Relaxed structures: CdZn9

In CdZn9 at 2.5 GPa, every Zn atom was replaced by Ga or Hg. Each began in the structure of CdZn9, and the atoms and the lattice relaxed at 2.5 GPa within its symmetry.

CdZn9 (Amm2), at 2.5 GPa, relaxed in LDA (CP2K):
{"group": "Amm2", "cell": {"a": 4.349, "b": 2.711, "c": 23.624}, "sites": [["Cd", "2a", 0, 0, 0.7318], ["Zn", "2a", 0, 0, 0.1268], ["Zn", "2a", 0, 0, 0.3405], ["Zn", "2a", 0, 0, 0.5315], ["Zn", "2a", 0, 0, 0.936], ["Zn", "2b", 0.5, 0, 0.0627], ["Zn", "2b", 0.5, 0, 0.2746], ["Zn", "2b", 0.5, 0, 0.4666], ["Zn", "2b", 0.5, 0, 0.6593], ["Zn", "2b", 0.5, 0, 0.8702]]}

CdGa9 (Amm2), at 2.5 GPa, relaxed in r2SCAN (VASP):
{"group": "Amm2", "cell": {"a": 4.664, "b": 2.913, "c": 26.231}, "sites": [["Cd", "2a", 0, 0, 0.7313], ["Ga", "2a", 0, 0, 0.1284], ["Ga", "2a", 0, 0, 0.3387], ["Ga", "2a", 0, 0, 0.5321], ["Ga", "2a", 0, 0, 0.9352], ["Ga", "2b", 0.5, 0, 0.0639], ["Ga", "2b", 0.5, 0, 0.2738], ["Ga", "2b", 0.5, 0, 0.4666], ["Ga", "2b", 0.5, 0, 0.6603], ["Ga", "2b", 0.5, 0, 0.8698]]}

CdGa9 (Amm2), at 2.5 GPa, relaxed in PBEsol (GPAW):
{"group": "Amm2", "cell": {"a": 4.685, "b": 2.918, "c": 25.891}, "sites": [["Cd", "2a", 0, 0, 0.7322], ["Ga", "2a", 0, 0, 0.1298], ["Ga", "2a", 0, 0, 0.3366], ["Ga", "2a", 0, 0, 0.5322], ["Ga", "2a", 0, 0, 0.9348], ["Ga", "2b", 0.5, 0, 0.0659], ["Ga", "2b", 0.5, 0, 0.2698], ["Ga", "2b", 0.5, 0, 0.4667], ["Ga", "2b", 0.5, 0, 0.6639], ["Ga", "2b", 0.5, 0, 0.8681]]}

CdGa9 (Amm2), at 2.5 GPa, relaxed in LDA (CP2K):
{"group": "Amm2", "cell": {"a": 4.627, "b": 2.892, "c": 25.871}, "sites": [["Cd", "2a", 0, 0, 0.7316], ["Ga", "2a", 0, 0, 0.1288], ["Ga", "2a", 0, 0, 0.3379], ["Ga", "2a", 0, 0, 0.532], ["Ga", "2a", 0, 0, 0.9353], ["Ga", "2b", 0.5, 0, 0.0653], ["Ga", "2b", 0.5, 0, 0.2714], ["Ga", "2b", 0.5, 0, 0.4665], ["Ga", "2b", 0.5, 0, 0.6626], ["Ga", "2b", 0.5, 0, 0.8687]]}
